Crystal record: BaPbLaPO6 (F-43m)

This crystal was derived from Ba2LaSbO6 (P21/c) by replacing Sb by P, then replacing 50% of the Ba by Pb in an ordered pattern.

Structure relaxed by PBEsol in the program VASP. Also run on that structure: the hybrid HSE06@PBE (GPAW). Relaxed separately: the machine-learned potential MACE-MPA-0.

Computing times, on virtual CPUs of a shared server
Method | k-points | One run
PBEsol (VASP) | 6×6×6 | not given
r2SCAN (GPAW) | 6×6×6 | 12 min on 8 CPUs
HSE06@PBE (GPAW) | 3×3×3 | 4.4 min on 2 CPUs
MACE-MPA-0 | n/a | under 1 s on 1 CPU
One run is the wall time to compute the 10-atom cell from scratch, at fixed geometry with those k-points, plus any analysis of its bands, orbitals and charges, which differs between methods.

A machine-learned potential finds that this structure, once disturbed, distorts and gains at least 12 meV per atom. The HSE06@PBE k-mesh misses a band edge, which was reached by a step of 0.44 eV along the PBEsol bands. Spin-orbit coupling is left out of the properties listed below, though the crystal holds Pb. The formation energy's elemental references include orthorhombic P.

Method | Band gap (eV) | Formation energy (eV/atom) | Volume per atom (Å³) | Long-wavelength refractive index
PBEsol | 2.79 | −2.456 | 13.46 | 2.40
HSE06@PBE | 4.48 | n/a | n/a | n/a
MACE-MPA-0 | n/a | −2.462 | 14.00 | n/a

In PBEsol the gap is nearly direct; the valence edge is mainly O p; the conduction edge is mainly Pb p.

At 0 K, PBEsol finds it unstable, with imaginary vibration at the zone centre (down to 30i cm⁻¹).

The crystal is cubic (F-43m). Its primitive cell in fractional coordinates:
a, b, c = 5.753, 5.753, 5.753 Å; α, β, γ = 120°, 120°, 60°
O 0.7131 0.7131 0.2131
O 0.2869 0.7131 0.7869
O 0.2869 0.7131 0.2131
O 0.7131 0.2869 0.2131
O 0.7131 0.2869 0.7869
O 0.2869 0.2869 0.7869
P 0.5 0.5 0
Pb 0.75 0.75 0.75
Ba 0.25 0.25 0.25
La 0 0 0.5

La has 6 O at 2.33 Å; P has 6 O at 1.73 Å.